Relaxed structures: ScGaAl6N8

The amount of C in ScGaAl6N8 was varied, by putting it in place of one N atom (next to 4 Al and 2 Ga) in cells of 48 and 16 atoms. In each cell the atoms and the lattice relaxed.

C substituting for N (next to 4 Al and 2 Ga) in ScGaAl6N8 (C2/m), 4.17% C, spin-polarized, relaxed in PBEsol (VASP):
{"group": "C2/m", "cell": {"a": 9.246, "b": 12.53, "c": 8.253, "beta": 116.52}, "sites": [["Al", "4i", 0.0003, 0.5, 0.7479], ["Al", "4i", 0.2483, 0.5, 0.6212], ["Al", "4i", 0.2487, 0, 0.8722], ["Al", "8j", 0.0002, 0.1665, 0.7467], ["Al", "8j", 0.2478, 0.1667, 0.6219], ["Al", "8j", 0.2495, 0.1665, 0.127], ["C", "2d", 0, 0.5, 0.5], ["Ga", "2c", 0, 0, 0.5], ["Ga", "4h", 0, 0.3336, 0.5], ["N", "2b", 0, 0.5, 0], ["N", "4g", 0, 0.1668, 0], ["N", "4h", 0, 0.168, 0.5], ["N", "4i", 0.0024, 0, 0.2592], ["N", "4i", 0.241, 0.5, 0.8745], ["N", "4i", 0.2453, 0.5, 0.3692], ["N", "8j", 0.0001, 0.3327, 0.7433], ["N", "8j", 0.2388, 0.1671, 0.8688], ["N", "8j", 0.2406, 0.1677, 0.3708], ["Sc", "2a", 0, 0, 0], ["Sc", "4g", 0, 0.3335, 0]]}

C substituting for N (next to 4 Al and 2 Ga) in ScGaAl6N8 (C2/m), 12.5% C, relaxed in PBEsol (VASP):
16
Lattice="0 -4.163 0 -2.0656 2.0815 -4.1652 6.2368 2.0815 -4.1831" pbc="T T T"
N 2.103 2.082 -6.334
Al 4.153 2.082 -6.269
Al 2.075 0 -6.245
N 4.193 0 -6.191
N 4.117 -2.081 -4.175
C 2.086 0 -4.174
Al 4.148 0 -4.2
N 0.054 2.081 -4.174
Ga 2.086 2.082 -4.174
Al 0.023 0 -4.148
N -0.022 0 -2.157
Al 0.018 -2.082 -2.08
Al 2.096 0 -2.104
N 2.068 -2.082 -2.014
N 0 -2.082 0
Sc 0 0 0
